Hexagonal YScIr from first principles

The starting structure is a calculated one from the Alexandria database (agm005661343).

How was it computed?
Structure relaxed by r2SCAN in our DFT code. Also run on that structure: the hybrid HSE06 (our DFT code). Relaxed separately: PBEsol (our DFT code).

Computing times, on virtual CPUs of a shared AMD EPYC server
Method | k-points | One run
r2SCAN (our DFT code) | 5×5×7 | 48 s on 1 CPU
r2SCAN (VASP) | 5×5×7 | not given
PBEsol (our DFT code) | 5×5×7 | 25 s on 1 CPU
HLE17 (VASP) | 5×5×7 | not given
r2SCAN+SOC (our DFT code) | 5×5×7 | 87 s on 1 CPU
HSE06 (our DFT code) | 5×5×7 | 59 s on 6 CPUs
One run is the wall time to compute the 9-atom cell from scratch, at fixed geometry with those k-points, plus any analysis of its bands, orbitals and charges, which differs between methods.

HSE06 tends to make a metal's bands too wide and its moments too large, so a GGA is often nearer to measurement. The density of states is a broadened average over interpolated bands, and can be 20% or more from the value at the Fermi level itself.

Where are the atoms?
The crystal is hexagonal (P-62m). Its primitive cell in JSON:
{"lattice_angstrom": [[7.0853, 0.0, 0.0], [-3.5427, 6.1361, 0.0], [0.0, 0.0, 4.5067]], "species": ["Sc", "Sc", "Sc", "Y", "Y", "Y", "Ir", "Ir", "Ir"], "fractional": [[0.0, 0.2543, 0.5], [0.2543, 0.0, 0.5], [0.7457, 0.7457, 0.5], [0.0, 0.5861, 0.0], [0.5861, 0.0, 0.0], [0.4139, 0.4139, 0.0], [0.0, 0.0, 0.0], [0.6667, 0.3333, 0.5], [0.3333, 0.6667, 0.5]]}

What does the calculation predict?
Property | Method and value
Formation energy (eV/atom) | r2SCAN gives −0.830, PBEsol gives −0.727
Volume per atom (Å³) | r2SCAN gives 21.77, PBEsol gives 21.10
Bulk modulus (GPa) | PBEsol gives 105
Density of states at E_F (states/eV per atom) | r2SCAN gives 1.22, HSE06 gives 1.02, PBEsol gives 1.26
Shear modulus (GPa) | PBEsol gives 23
Debye temperature from elasticity (K) | PBEsol gives 199

It has no band gap in r2SCAN. It has none in HSE06 either.

What is known of its stability?
At 0 K, PBEsol finds no imaginary vibration at the zone centre.